Relaxed structures: Ba2Pd6AuB

In Ba2Pd6AuB, one Pd atom in 24 was replaced by Co, Ag or Pt. All runs used one cell of 40 atoms, in which the atoms and the lattice relaxed.

Ba2Pd6AuB (R-3m), relaxed in r2SCAN:
{"group": "R-3m", "cell": {"a": 5.895, "c": 19.973}, "sites": [["Au", "3a", 0, 0, 0], ["B", "3b", 0, 0, 0.5], ["Ba", "6c", 0, 0, 0.281], ["Pd", "18h", 0.0173, 0.5086, 0.779]]}

Ba2Pd6AuB (R-3m), relaxed in PBEsol:
{"group": "R-3m", "cell": {"a": 5.833, "c": 19.759}, "sites": [["Au", "3a", 0, 0, 0], ["B", "3b", 0, 0, 0.5], ["Ba", "6c", 0, 0, 0.2814], ["Pd", "18h", 0.018, 0.509, 0.7788]]}

Ba2Pd6AuB (R-3m), relaxed in HSE06:
{"group": "R-3m", "cell": {"a": 5.903, "c": 20.058}, "sites": [["Au", "3a", 0, 0, 0], ["B", "3b", 0, 0, 0.5], ["Ba", "6c", 0, 0, 0.2786], ["Pd", "18h", 0.0132, 0.5066, 0.7785]]}

Co substituting for Pd in Ba2Pd6AuB (R-3m), 1 in 24, spin-polarized, relaxed in r2SCAN:
40
Lattice="-5.852 3.3787 -6.638 5.9045 3.3939 -6.6766 0.0131 -6.8104 -6.6766" pbc="T T T"
Pd -1.274 -0.859 -17.71
Pd 0.107 1.533 -17.71
Co 1.385 -0.8 -17.626
Ba 0.038 -0.022 -14.264
Ba -2.899 -1.709 -12.326
Ba 3.009 -1.737 -12.273
Ba 0.031 3.365 -12.326
Pd -1.399 -4.216 -11.113
Pd 1.411 -4.228 -11.089
Pd 0.033 -1.807 -11.099
Pd -4.304 0.863 -11.07
Pd -1.514 0.874 -11.081
Pd 1.582 0.875 -11.099
Pd 4.368 0.892 -11.089
Pd -2.9 3.296 -11.07
Pd 2.952 3.32 -11.113
B 2.966 -5.111 -10.016
B 0.03 -0.017 -9.997
B 5.909 -0.013 -10.016
Pd -2.975 -3.341 -8.934
Pd 2.975 -3.327 -8.929
Pd -4.316 -0.916 -8.881
Pd -1.533 -0.941 -8.938
Pd 1.579 -0.911 -8.932
Pd 4.369 -0.913 -8.929
Pd 0.049 1.798 -8.938
Pd -1.365 4.196 -8.881
Pd 1.406 4.247 -8.934
Ba 0.013 -3.414 -7.731
Ba -2.883 1.664 -7.735
Ba 2.963 1.696 -7.731
Au -2.911 -1.723 -6.666
Au 2.946 -1.701 -6.682
Au 0.037 3.382 -6.666
Au -5.766 3.329 -6.588
Ba 0.017 -0.01 -5.63
B -2.919 1.685 -3.342
Pd 0.01 -1.618 -2.234
Pd -1.387 0.801 -2.21
Pd 1.406 0.8 -2.234

Co substituting for Pd in Ba2Pd6AuB (R-3m), 1 in 24, spin-polarized, relaxed in PBEsol:
40
Lattice="-5.7824 3.3385 -6.5458 5.8444 3.3705 -6.5842 0.0033 -6.7467 -6.5842" pbc="T T T"
Pd -1.214 -0.872 -17.428
Co 1.404 -0.81 -17.414
Pd 0.148 1.488 -17.428
B -2.855 -1.722 -16.421
B 0.064 3.333 -16.421
Ba 0.056 -0.033 -14.084
Ba -2.868 -1.706 -12.137
Ba 3.001 -1.733 -12.094
Ba 0.044 3.337 -12.137
Pd -1.374 -4.179 -10.974
Pd 2.932 3.28 -10.974
Pd 1.392 -4.188 -10.937
Pd 0.043 -1.794 -10.95
Pd -4.254 0.857 -10.915
Pd -1.501 0.867 -10.935
Pd 1.576 0.86 -10.95
Pd 4.323 0.888 -10.937
Pd -2.869 3.256 -10.915
B 0.032 -0.019 -9.867
Pd -2.959 -3.258 -8.864
Pd 1.342 4.192 -8.864
Pd 2.94 -3.287 -8.801
Pd -1.514 -0.911 -8.801
Pd 1.564 -0.903 -8.799
Pd 4.317 -0.902 -8.801
Pd 0.032 1.767 -8.801
Pd -4.27 -0.867 -8.715
Pd -1.384 4.131 -8.715
Ba -0.002 -3.387 -7.64
Ba -2.863 1.653 -7.574
Ba 2.932 1.695 -7.64
Au -2.867 -1.74 -6.578
Au 2.913 -1.682 -6.588
Au 0.074 3.353 -6.578
Au -5.697 3.289 -6.486
Ba 0.017 -0.01 -5.565
B -2.94 1.698 -3.346
Pd -0.004 -1.587 -2.202
Pd -1.404 0.811 -2.184
Pd 1.372 0.797 -2.202

Ag substituting for Pd in Ba2Pd6AuB (R-3m), 1 in 24, relaxed in r2SCAN:
40
Lattice="-5.9155 3.4153 -6.6753 5.9015 3.3826 -6.6796 0.0214 -6.8021 -6.6796" pbc="T T T"
Pd -1.463 -0.79 -17.837
Pd -0.048 1.662 -17.837
Ag 1.301 -0.751 -17.673
Ba -0.014 0.008 -14.335
Ba -2.939 -1.662 -12.368
Ba -0.03 3.376 -12.368
Ba 2.93 -1.692 -12.313
Pd -1.404 -4.212 -11.102
Pd 1.398 -4.214 -11.098
Pd -0.013 -1.791 -11.111
Pd -4.35 0.898 -11.107
Pd -1.549 0.894 -11.106
Pd 1.545 0.907 -11.111
Pd 4.348 0.896 -11.098
Pd -2.952 3.318 -11.107
Pd 2.946 3.322 -11.102
B 0.003 -0.002 -10.012
Pd -4.357 -0.922 -8.954
Pd -1.38 4.235 -8.954
Pd -2.941 -3.343 -8.9
Pd 2.971 -3.325 -8.93
Pd -1.558 -0.919 -8.948
Pd 1.564 -0.903 -8.947
Pd 4.365 -0.911 -8.93
Pd 0.016 1.809 -8.948
Pd 1.425 4.219 -8.9
Ba -2.912 1.681 -7.779
Ba 0.018 -3.397 -7.725
Ba 2.951 1.682 -7.725
Au -2.954 -1.679 -6.679
Au 2.954 -1.706 -6.684
Au -5.893 3.402 -6.668
Au -0.023 3.398 -6.679
Ba 0.009 -0.005 -5.632
B 0.007 -3.395 -3.342
B 2.944 1.691 -3.342
B -2.86 1.651 -3.25
Pd 0.038 -1.644 -2.225
Pd -1.318 0.761 -2.248
Pd 1.443 0.789 -2.225

Ag substituting for Pd in Ba2Pd6AuB (R-3m), 1 in 24, relaxed in PBEsol:
40
Lattice="-5.8475 3.3761 -6.6025 5.8376 3.3502 -6.6069 0.0174 -6.7306 -6.6069" pbc="T T T"
Pd -1.436 -0.781 -17.643
Pd -0.042 1.634 -17.643
Ag 1.305 -0.754 -17.496
Ba -0.008 0.005 -14.178
Ba 2.9 -1.675 -12.184
Ba -2.907 -1.644 -12.245
Ba -0.03 3.339 -12.245
Pd -1.387 -4.159 -10.979
Pd 1.376 -4.165 -10.978
Pd -0.012 -1.772 -10.996
Pd -4.297 0.889 -10.989
Pd -1.534 0.886 -10.99
Pd 1.528 0.896 -10.996
Pd 4.295 0.891 -10.978
Pd -2.918 3.277 -10.989
Pd 2.909 3.28 -10.979
B 0.002 -0.001 -9.902
Pd -4.304 -0.917 -8.853
Pd -1.358 4.185 -8.853
Pd -2.904 -3.302 -8.794
Pd 2.939 -3.285 -8.829
Pd -1.543 -0.908 -8.844
Pd 1.551 -0.896 -8.848
Pd 4.314 -0.903 -8.829
Pd 0.015 1.79 -8.844
Pd 1.407 4.166 -8.794
Ba -2.883 1.665 -7.686
Ba 0.019 -3.36 -7.63
Ba 2.919 1.664 -7.63
Au -2.922 -1.659 -6.605
Au 2.92 -1.686 -6.611
Au -5.826 3.364 -6.597
Au -0.024 3.36 -6.605
Ba 0.005 -0.003 -5.573
B 0.006 -3.361 -3.307
B 2.914 1.675 -3.307
B -2.843 1.642 -3.223
Pd 0.034 -1.618 -2.202
Pd -1.313 0.758 -2.22
Pd 1.418 0.78 -2.202

Pt substituting for Pd in Ba2Pd6AuB (R-3m), 1 in 24, relaxed in r2SCAN:
40
Lattice="-5.8858 3.3981 -6.6608 5.8919 3.4265 -6.6518 -0.0215 -6.8158 -6.6518" pbc="T T T"
Pd -1.39 -0.819 -17.705
Pt 1.383 -0.798 -17.739
Pd 0.015 1.613 -17.705
B 2.9 -1.675 -16.653
Ba 0.004 -0.003 -14.391
Au -0.009 -3.403 -13.306
Au -2.948 1.702 -13.314
Au 2.942 1.709 -13.306
Ba -2.939 -1.696 -12.275
Ba 2.943 -1.699 -12.272
Ba -0.001 3.393 -12.275
Pd -1.395 -4.213 -11.06
Pd 1.396 -4.208 -11.073
Pd -0.001 -1.789 -11.059
Pd -4.349 0.896 -11.071
Pd -1.561 0.901 -11.061
Pd 1.549 0.896 -11.059
Pd 4.342 0.895 -11.073
Pd -2.951 3.318 -11.071
Pd 2.951 3.315 -11.06
B -5.892 -0.008 -9.983
B -0.007 0.004 -9.987
B -2.939 5.107 -9.983
Pd -2.955 -3.284 -8.92
Pd 2.933 -3.309 -8.898
Pd -4.347 -0.869 -8.88
Pd -1.552 -0.872 -8.885
Pd 1.541 -0.889 -8.892
Pd 4.332 -0.886 -8.898
Pd -0.02 1.78 -8.885
Pd -1.421 4.199 -8.88
Pd 1.367 4.201 -8.92
Ba -0.016 -3.402 -7.708
Ba 2.938 1.715 -7.708
Ba -2.969 1.714 -7.64
Ba -0.005 0.003 -5.609
Pd -0.016 -1.604 -2.253
Pd 1.381 0.816 -2.253
Pd -1.427 0.824 -2.231
Au -0.002 0.001 -0.008

Pt substituting for Pd in Ba2Pd6AuB (R-3m), 1 in 24, relaxed in PBEsol:
40
Lattice="-5.8261 3.3637 -6.5911 5.8291 3.3858 -6.5825 -0.0176 -6.741 -6.5825" pbc="T T T"
Pt 1.364 -0.788 -17.553
Pd -1.374 -0.807 -17.526
Pd 0.012 1.593 -17.526
B 2.881 -1.664 -16.471
Ba 0 0 -14.228
Au -0.006 -3.364 -13.167
Au -2.918 1.685 -13.175
Au 2.911 1.687 -13.167
Ba -2.909 -1.677 -12.155
Ba -0.002 3.358 -12.155
Ba 2.912 -1.681 -12.146
Pd -1.381 -4.169 -10.953
Pd 1.377 -4.162 -10.96
Pd -4.301 0.889 -10.96
Pd -1.547 0.893 -10.95
Pd 4.293 0.889 -10.96
Pd -2.921 3.28 -10.96
Pd 2.92 3.28 -10.953
Pd -0.003 -1.776 -10.946
Pd 1.537 0.89 -10.946
B -5.832 -0.005 -9.879
B -0.007 0.004 -9.883
B -2.912 5.053 -9.879
Pd 2.902 -3.27 -8.802
Pd -2.925 -3.248 -8.823
Pd -4.298 -0.862 -8.786
Pd -1.539 -0.867 -8.789
Pd 1.526 -0.881 -8.795
Pd 4.282 -0.878 -8.802
Pd -0.018 1.766 -8.789
Pd -1.402 4.153 -8.786
Pd 1.351 4.157 -8.823
Ba -0.015 -3.366 -7.62
Ba -2.935 1.694 -7.56
Ba 2.907 1.696 -7.62
Ba -0.003 0.002 -5.561
Pd -0.014 -1.585 -2.225
Pd -1.4 0.809 -2.204
Pd 1.365 0.804 -2.225
Au 0.001 -0.001 -0.006

Pt substituting for Pd in Ba2Pd6AuB (R-3m), 1 in 24, relaxed in HSE06:
40
Lattice="-5.89 3.4006 -6.6877 5.8995 3.4294 -6.6814 -0.0202 -6.8238 -6.6814" pbc="T T T"
Pd -1.398 -0.834 -17.788
Pt 1.403 -0.81 -17.824
Pd 0.023 1.628 -17.788
B 2.904 -1.677 -16.727
Ba 0.006 -0.003 -14.5
Au -0.004 -3.407 -13.363
Au -2.948 1.702 -13.369
Au 2.948 1.707 -13.363
Ba -2.939 -1.699 -12.28
Ba 2.953 -1.705 -12.274
Ba 0.002 3.395 -12.28
Pd -1.419 -4.23 -11.124
Pd 1.417 -4.224 -11.13
Pd 0.002 -1.772 -11.114
Pd -4.368 0.883 -11.127
Pd -1.542 0.89 -11.115
Pd 1.536 0.884 -11.114
Pd 4.366 0.885 -11.13
Pd -2.949 3.341 -11.127
Pd 2.954 3.343 -11.124
B -5.895 -0.011 -10.026
B -0.006 0.003 -10.025
B -2.938 5.111 -10.026
Pd -2.962 -3.311 -8.949
Pd 2.937 -3.335 -8.927
Pd -4.368 -0.863 -8.908
Pd -1.536 -0.867 -8.915
Pd 1.528 -0.882 -8.922
Pd 4.357 -0.876 -8.927
Pd -0.017 1.764 -8.915
Pd -1.437 4.214 -8.908
Pd 1.386 4.221 -8.949
Ba -0.016 -3.407 -7.797
Ba 2.942 1.717 -7.797
Ba -2.969 1.714 -7.717
Au -5.886 3.398 -6.695
Ba -0.004 0.002 -5.58
Pd -0.015 -1.627 -2.254
Pd 1.401 0.827 -2.254
Pd -1.446 0.835 -2.23
